Relaxed structures: Fe2In

Superlattices of Fe2In and Fe2Ga were built with (0001) interfaces. Each has n planes of In and then n of Ga, and n was varied. Each stands free: its atoms and lattice relaxed, so the two kinds of layer share one in-plane lattice. The two pure crystals are given unstrained, in the same structure.

Fe2In (P-3m1), spin-polarized, relaxed in PBEsol (VASP):
{"group": "P-3m1", "cell": {"a": 4.219, "c": 2.729}, "sites": [["Fe", "2d", "1/3", "2/3", 0.4019], ["In", "1a", 0, 0, 0]]}

Fe4InGa (P-3m1), 1 + 1 superlattice, spin-polarized, relaxed in LDA (our DFT code):
{"group": "P-3m1", "cell": {"a": 4.049, "c": 5.266}, "sites": [["Fe", "2d", "1/3", "2/3", 0.1744], ["Fe", "2d", "1/3", "2/3", 0.7126], ["Ga", "1a", 0, 0, 0], ["In", "1b", 0, 0, 0.5]]}

Fe4InGa (P-3m1), 1 + 1 superlattice, spin-polarized, relaxed in r2SCAN (our DFT code):
{"group": "P-3m1", "cell": {"a": 4.198, "c": 5.33}, "sites": [["Fe", "2d", "1/3", "2/3", 0.1764], ["Fe", "2d", "1/3", "2/3", 0.7053], ["Ga", "1a", 0, 0, 0], ["In", "1b", 0, 0, 0.5]]}

Fe4InGa (P-3m1), 2 + 2 superlattice, spin-polarized, relaxed in PBEsol (VASP):
{"group": "P-3m1", "cell": {"a": 4.111, "c": 10.62}, "sites": [["Fe", "2d", "1/3", "2/3", 0.2054], ["Fe", "2d", "1/3", "2/3", 0.4765], ["Fe", "2d", "1/3", "2/3", 0.7354], ["Fe", "2d", "1/3", "2/3", 0.9679], ["Ga", "2c", 0, 0, 0.1181], ["In", "2c", 0, 0, 0.3684]]}

Fe4InGa (P-3m1), 2 + 2 superlattice, spin-polarized, relaxed in LDA (our DFT code):
{"group": "P-3m1", "cell": {"a": 4.041, "c": 10.561}, "sites": [["Fe", "2d", "1/3", "2/3", 0.2044], ["Fe", "2d", "1/3", "2/3", 0.4789], ["Fe", "2d", "1/3", "2/3", 0.7381], ["Fe", "2d", "1/3", "2/3", 0.968], ["Ga", "2c", 0, 0, 0.1178], ["In", "2c", 0, 0, 0.3681]]}

Fe4InGa (P-3m1), 2 + 2 superlattice, spin-polarized, relaxed in r2SCAN (our DFT code):
{"group": "P-3m1", "cell": {"a": 4.2, "c": 10.646}, "sites": [["Fe", "2d", "1/3", "2/3", 0.2078], ["Fe", "2d", "1/3", "2/3", 0.4731], ["Fe", "2d", "1/3", "2/3", 0.7317], ["Fe", "2d", "1/3", "2/3", 0.9683], ["Ga", "2c", 0, 0, 0.1178], ["In", "2c", 0, 0, 0.3683]]}

Fe2Ga (P-3m1), spin-polarized, relaxed in PBEsol (VASP):
{"group": "P-3m1", "cell": {"a": 4.018, "c": 2.544}, "sites": [["Fe", "2d", "1/3", "2/3", 0.3669], ["Ga", "1a", 0, 0, 0]]}
